InNbO2Te2 (P21)

InNbO2Te2 was derived from InNbO2S2 (P21; itself made from HfOS by substitution) by replacing S by Te.

Method
We optimised the atoms and lattice with plane-wave PBEsol in VASP, keeping the symmetry. We then ran the hybrid PBE0@PBE (GPAW) on the result. For comparison we relaxed it with the machine-learned potential MACE-MPA-0+D3(BJ).

Computing times, on virtual CPUs of a shared server
Method | k-points | One run
PBEsol (VASP) | 4×4×4 | not given
r2SCAN (GPAW) | 4×4×4 | 11 min on 8 CPUs
PBE0@PBE (GPAW) | 2×3×3 | 3.6 min on 4 CPUs
MACE-MPA-0+D3(BJ) | n/a | under 1 s on 1 CPU
One run is the wall time to compute the 12-atom cell from scratch, at fixed geometry with those k-points, plus any analysis of its bands, orbitals and charges, which differs between methods.

The PBE0@PBE k-mesh misses a band edge, which was reached by a step of 0.23 eV along the PBEsol bands. Spin-orbit coupling is left out of the properties listed below, though the crystal holds Te. In PBEsol, the conduction edge lies off the points of symmetry and was only roughly located, which at times puts the electron mass 10% or more off.

Properties
Property | PBEsol | PBE0@PBE | MACE-MPA-0+D3(BJ)
Band gap (eV) | 0.38 | 1.52 | n/a
Formation energy (eV/atom) | −1.219 | n/a | −1.179
Volume per atom (Å³) | 20.57 | n/a | 20.02
Harmonic-mean electron mass (m_e) | 0.630 | n/a | n/a

In PBEsol the gap is indirect; the valence edge is mainly Te p; the conduction edge is mainly Te p, Nb d and In s. Local-orbital PBE in the program CP2K disagrees on the volume per atom, giving 23.47 Å³.

Stability
At 0 K, PBEsol finds no imaginary vibration at the zone centre, though MACE-MPA-0+D3(BJ) finds a vibration that is very soft or unstable.

Structure
The crystal is monoclinic (P21). Its primitive cell in fractional coordinates:
a, b, c = 6.427, 6.086, 6.416 Å; α, β, γ = 90°, 100.35°, 90°
O 0.2105 0.8964 0.6497
O 0.4024 0.5777 0.0422
O 0.5976 0.0777 0.9578
O 0.7895 0.3964 0.3503
Te 0.6597 0.9386 0.4701
Te 0.8331 0.5664 0.8945
Te 0.1669 0.0664 0.1055
Te 0.3403 0.4386 0.5299
Nb 0.4384 0.8216 0.8504
Nb 0.5616 0.3216 0.1496
In 0.9979 0.1993 0.6714
In 0.0021 0.6993 0.3286